Computed properties of Sc2TiN3 (I4/mmm)

The starting structure is a calculated one from the Alexandria database (agm005641694).

r2SCAN: meta-GGA DFT (our DFT code), gave the structure
HSE06: hybrid DFT (our DFT code), relaxed for itself
PBEsol: plane-wave DFT (our DFT code), relaxed for itself

Computing times, on virtual CPUs of a shared Intel Xeon server
Method | k-points | One run
r2SCAN (our DFT code) | 11×11×11 | 1.8 min on 1 CPU
r2SCAN (VASP) | 11×11×11 | not given
PBEsol (our DFT code) | 11×11×11 | 46 s on 1 CPU
r2SCAN+SOC (VASP) | 11×11×11 | not given
r2SCAN+rVV10 (VASP) | 11×11×11 | not given
MN15-L (VASP) | 11×11×11 | not given
HSE06 (our DFT code) | 9×9×9 | 2.2 min on 4 CPUs
RPA@r2SCAN (VASP) | n/a | not given
PBEsol+DMFT (w2dynamics) | 16×16×16 | not given
One run is the wall time to compute the 6-atom cell from scratch, at fixed geometry with those k-points, plus any analysis of its bands, orbitals and charges, which differs between methods. The RPA's time for a cell covers about twenty starts of its program, on the primitive cell and several k-meshes, which count as one run. DMFT's k-points and times are for primitive cells, which can have fewer atoms, and one run covers its bands and all the iterations of its loop.

HSE06 tends to make a metal's bands too wide and its moments too large, so a GGA is often nearer to measurement. The density of states is a broadened average over interpolated bands, and can be 20% or more from the value at the Fermi level itself.

data_Sc2TiN3
_symmetry_space_group_name_H-M 'I4/mmm'
_symmetry_Int_Tables_number 139
_cell_length_a 3.117
_cell_length_b 3.117
_cell_length_c 13.167
_cell_angle_alpha 90
_cell_angle_beta 90
_cell_angle_gamma 90
loop_
_atom_site_label
_atom_site_fract_x
_atom_site_fract_y
_atom_site_fract_z
N1 0 0 0.5
N2 0 0 0.1613
Sc1 0 0 0.3353
Ti1 0 0 0

At 0 K, r2SCAN finds no imaginary vibration at the zone centre. The RPA's numerical error is about 5 meV per atom in a crystal with a clear gap and 15 in one without, or at times three times that, so it doesn't resolve smaller differences. In RPA@r2SCAN (VASP), at the r2SCAN geometry, this crystal's formation energy from the elements is −1.953 eV/atom.

Property | r2SCAN | HSE06 | PBEsol
Formation energy (eV/atom) | −2.100 | −1.986 | −2.017
Volume per atom (Å³) | 10.66 | 10.54 | 10.43
Bulk modulus (GPa) | n/a | 240 | 237
Density of states at E_F (states/eV per atom) | 0.22 | 0.18 | 0.22
Shear modulus (GPa) | n/a | 185 | 185
Debye temperature from elasticity (K) | n/a | 937 | 935

It has no band gap in r2SCAN, and the states at the Fermi level are mainly Ti d and Sc d. It has none in HSE06 either. The machine-learned potential SevenNet-l3i5 disagrees on the shear modulus, giving 137 GPa. Dynamical mean-field theory (PBEsol+DMFT in w2dynamics; U = 4.6 eV and J = 0.57 eV on Ti d; a static U of 6 eV on N p) describes the paramagnet at 600 K. Such results depend on U and J, and some true Mott insulators stay metals. The paramagnet is a Fermi liquid. It has a mass enhancement of 1.1 and no large unscreened d moment.